Relaxed structures: MoNbN2

A uniaxial stress strained MoNbN2 along [0001]. Positive strain is tensile. The atoms and the rest of the lattice relaxed, so that the only stress is the imposed one.

MoNbN2 (P-6m2), -1.6% uniaxial strain along [0001], relaxed in PBE (Quantum ESPRESSO):
{"group": "P-6m2", "cell": {"a": 2.968, "c": 5.414}, "sites": [["Mo", "1c", "1/3", "2/3", 0], ["N", "2i", "2/3", "1/3", 0.2458], ["Nb", "1b", 0, 0, 0.5]]}

MoNbN2 (P-6m2), -0.8% uniaxial strain along [0001], relaxed in PBE (Quantum ESPRESSO):
{"group": "P-6m2", "cell": {"a": 2.962, "c": 5.458}, "sites": [["Mo", "1c", "1/3", "2/3", 0], ["N", "2i", "2/3", "1/3", 0.2455], ["Nb", "1b", 0, 0, 0.5]]}

MoNbN2 (P-6m2), +0.8% uniaxial strain along [0001], relaxed in PBE (Quantum ESPRESSO):
{"group": "P-6m2", "cell": {"a": 2.951, "c": 5.546}, "sites": [["Mo", "1c", "1/3", "2/3", 0], ["N", "2i", "2/3", "1/3", 0.245], ["Nb", "1b", 0, 0, 0.5]]}

MoNbN2 (P-6m2), +1.6% uniaxial strain along [0001], relaxed in PBE (Quantum ESPRESSO):
{"group": "P-6m2", "cell": {"a": 2.945, "c": 5.59}, "sites": [["Mo", "1c", "1/3", "2/3", 0], ["N", "2i", "2/3", "1/3", 0.2447], ["Nb", "1b", 0, 0, 0.5]]}

MoNbN2 (P-6m2), +1.6% uniaxial strain along [0001], other dimensions held, relaxed in PBE (Quantum ESPRESSO):
{"group": "P-6m2", "cell": {"a": 2.956, "c": 5.59}, "sites": [["Mo", "1c", "1/3", "2/3", 0], ["N", "2i", "2/3", "1/3", 0.2448], ["Nb", "1b", 0, 0, 0.5]]}
